SrMoFeP2 (I-4m2)

SrMoFeP2 was derived from SrCrFeP2 (I-4m2) by replacing Cr by Mo.

How was it computed?
We optimised the atoms and lattice with plane-wave r2SCAN in our DFT code, keeping the symmetry. For comparison we relaxed it with the hybrid HSE06 (our DFT code) and PBEsol (our DFT code).

Computing times, on virtual CPUs of a shared AMD EPYC server
Method | k-points | One run
r2SCAN (our DFT code) | 9×9×9 | 1.8 min on 1 CPU
r2SCAN (VASP) | 9×9×9 | not given
PBEsol (our DFT code) | 9×9×9 | 62 s on 1 CPU
MS-PBEl (VASP) | 9×9×9 | not given
TPSS (VASP) | 9×9×9 | not given
HSE06 (our DFT code) | 7×7×7 | 1.7 min on 6 CPUs
HSE06 (VASP) | 8×8×8 | not given
PBEsol+DMFT (w2dynamics) | 12×12×12 | not given
One run is the wall time to compute the 5-atom cell from scratch, at fixed geometry with those k-points, plus any analysis of its bands, orbitals and charges, which differs between methods. HSE06 (VASP) takes its exact exchange from every second k-point along each axis. DMFT's k-points and times are for primitive cells, which can have fewer atoms, and one run covers its bands and all the iterations of its loop.

r2SCAN tends to overstate a metal's moments. The formation energy's elemental references include orthorhombic P. HSE06 tends to make a metal's bands too wide and its moments too large, so a GGA is often nearer to measurement. Bulk SrMoFeP2 was computed with parallel spins. At its relaxed geometry under PBEsol, the lower of two antiparallel starts ends within 15 meV per magnetic atom, so the true order is left open. That test may not hold for r2SCAN, which finds much larger moments.

Where are the atoms?
{"space_group": "I-4m2 (No. 119)", "abc_angstrom": [3.858, 3.858, 12.581], "angles": [90, 90, 90], "sites": [["P", "4e", 0, 0, 0.3609], ["Mo", "2c", 0, 0.5, 0.25], ["Fe", "2d", 0.5, 0, 0.25], ["Sr", "2a", 0, 0, 0]]}

What does the calculation predict?
Property | Method and value
Formation energy (eV/atom) | r2SCAN gives −0.765, HSE06 gives −0.720, PBEsol gives −0.728
Spin moment per atom (μB) | r2SCAN gives 0.52, HSE06 gives 0.52, PBEsol gives 0.39
Volume per atom (Å³) | r2SCAN gives 18.73, HSE06 gives 18.76, PBEsol gives 17.84
Bulk modulus (GPa) | r2SCAN gives 88, HSE06 gives 86, PBEsol gives 88

It has no band gap in r2SCAN, and the states at the Fermi level are mainly Mo d and Fe d. It has none in HSE06 either. Dynamical mean-field theory (PBEsol+DMFT in w2dynamics; U = 6.6 eV and J = 0.82 eV on Fe d; U = 3.2 eV and J = 0.53 eV on Mo d; a static U of 2 eV on P p) describes the paramagnet at 600 K. Such results depend on U and J, and some true Mott insulators stay metals. The paramagnet is a bad metal, in which d electrons of Fe scatter too strongly to form quasiparticles, so it has no mass enhancement. It has unscreened d moments of up to 1.6 μB.

What is known of its stability?
At 0 K, PBEsol finds no imaginary vibration at the zone centre.